Relaxed structures: PbI2

The amount of Bi in PbI2 was varied, by putting it in place of one Pb atom in cells of 24 and 12 atoms. In each cell the atoms and the lattice relaxed.

PbI2 (P63mc), relaxed in r2SCAN+D3(BJ) (VASP):
{"group": "P6_3mc", "cell": {"a": 4.581, "c": 14.198}, "sites": [["I", "2a", 0, 0, 0.132], ["I", "2b", "1/3", "2/3", 0.368], ["Pb", "2b", "1/3", "2/3", 0]]}

Bi substituting for Pb in PbI2 (P63mc), 12.5% Bi, spin-polarized, relaxed in r2SCAN+D3(BJ) (VASP):
{"group": "P3m1", "cell": {"a": 9.294, "c": 13.907}, "sites": [["Bi", "1a", 0, 0, 0.4977], ["I", "1a", 0, 0, 0.8678], ["I", "1b", "1/3", "2/3", 0.3684], ["I", "1c", "2/3", "1/3", 0.1324], ["I", "1c", "2/3", "1/3", 0.6326], ["I", "3d", 0.0017, 0.5009, 0.868], ["I", "3d", 0.1654, 0.3308, 0.6281], ["I", "3d", 0.1659, 0.3317, 0.132], ["I", "3d", 0.3336, 0.1668, 0.3716], ["Pb", "1b", "1/3", "2/3", 0.0009], ["Pb", "3d", 0.0001, 0.5001, 0.5008], ["Pb", "3d", 0.3332, 0.1666, 0.9997]]}

Bi substituting for Pb in PbI2 (P63mc), 12.5% Bi, spin-polarized, relaxed in rev-vdW-DF2 (VASP):
{"group": "P3m1", "cell": {"a": 9.236, "c": 13.886}, "sites": [["Bi", "1a", 0, 0, 0.4995], ["I", "1a", 0, 0, 0.8662], ["I", "1b", "1/3", "2/3", 0.3657], ["I", "1c", "2/3", "1/3", 0.1364], ["I", "1c", "2/3", "1/3", 0.6344], ["I", "3d", 0.001, 0.5005, 0.8649], ["I", "3d", 0.1645, 0.329, 0.6313], ["I", "3d", 0.1663, 0.3326, 0.1345], ["I", "3d", 0.3299, 0.1649, 0.3684], ["Pb", "1b", "1/3", "2/3", 0], ["Pb", "3d", 0.3342, 0.1671, 0.0001], ["Pb", "3d", 0.5, 0, 0.5]]}

Bi substituting for Pb in PbI2 (P63mc), 25% Bi, spin-polarized, relaxed in r2SCAN+D3(BJ) (VASP):
12
Lattice="4.6795 0 0 -2.3397 4.0526 0 0 0 27.4441" pbc="T T T"
Pb 0 2.702 0.085
I 0 0 1.905
I 0 2.702 5.173
Bi 2.34 1.351 6.855
I 0 0 8.539
I 2.34 1.351 11.82
Pb 0 2.702 13.642
I 0 0 15.457
I 0 2.702 18.768
Pb 2.34 1.351 20.586
I 0 0 22.403
I 2.34 1.351 25.711

Bi substituting for Pb in PbI2 (P63mc), 25% Bi, spin-polarized, relaxed in rev-vdW-DF2 (VASP):
12
Lattice="4.6759 0 0 -2.3379 4.0494 0 0 0 27.2364" pbc="T T T"
Pb 0 2.7 0.078
I 0 0 1.924
I 0 2.7 5.11
Bi 2.338 1.35 6.799
I 0 0 8.494
I 2.338 1.35 11.702
Pb 0 2.7 13.547
I 0 0 15.379
I 0 2.7 18.592
Pb 2.338 1.35 20.429
I 0 0 22.267
I 2.338 1.35 25.48
